Computed properties of TaMo3Rh2Co2 (Fmm2)

TaMo3Rh2Co2 was derived from Mo2RhCo (Pmmm) by replacing 25% of the Mo by Ta in an ordered pattern.

The geometry is from PBEsol (420 eV cutoff) under symmetry constraints. Values from the machine-learned potential PET-OMat-S and r2SCAN follow a separate relaxation.

Computing times, on virtual CPUs of a shared AMD EPYC server
Method | k-points | One run
PBEsol | 8×8×8 | 85 s on 1 CPU
r2SCAN | 8×8×8 | 75 s on 1 CPU
PET-OMat-S | n/a | under 1 s on 1 CPU
One run is the wall time to compute the 8-atom cell from scratch, at fixed geometry with those k-points, plus any analysis of its bands, orbitals and charges, which differs between methods.

The properties listed below are for a state with no moment on Co. The density of states is a broadened average over interpolated bands, and can be 20% or more from the value at the Fermi level itself.

Property | Method and value
Formation energy (eV/atom) | PBEsol gives −0.143, PET-OMat-S gives −0.120, r2SCAN gives −0.060
Volume per atom (Å³) | PBEsol gives 13.71, PET-OMat-S gives 14.17, r2SCAN gives 13.91
Bulk modulus (GPa) | PBEsol gives 277, PET-OMat-S gives 239, r2SCAN gives 271
Density of states within 0.4 eV of E_F (states/eV per atom) | PBEsol gives 0.82, r2SCAN gives 0.75
Shear modulus (GPa) | PBEsol gives 111, PET-OMat-S gives 90, r2SCAN gives 105
Debye temperature from elasticity (K) | PBEsol gives 423, PET-OMat-S gives 384, r2SCAN gives 414

It has no band gap in PBEsol, and the states at the Fermi level are mainly Mo d and Co d.

At 0 K, PBEsol finds no imaginary vibration at the zone centre. Its PBEsol energy of mixing from Mo2RhCo and Ta2RhCo in the Pmmm structure is −7 meV/atom.

data_TaMo3Rh2Co2
_symmetry_space_group_name_H-M 'Fmm2'
_symmetry_Int_Tables_number 42
_cell_length_a 5.402
_cell_length_b 7.532
_cell_length_c 10.779
_cell_angle_alpha 90
_cell_angle_beta 90
_cell_angle_gamma 90
loop_
_atom_site_label
_atom_site_fract_x
_atom_site_fract_y
_atom_site_fract_z
Co1 0.25 0.25 0.0022
Ta1 0 0 0.8787
Mo1 0 0 0.3798
Mo2 0 0 0.6156
Mo3 0 0 0.1251
Rh1 0.25 0.25 0.2482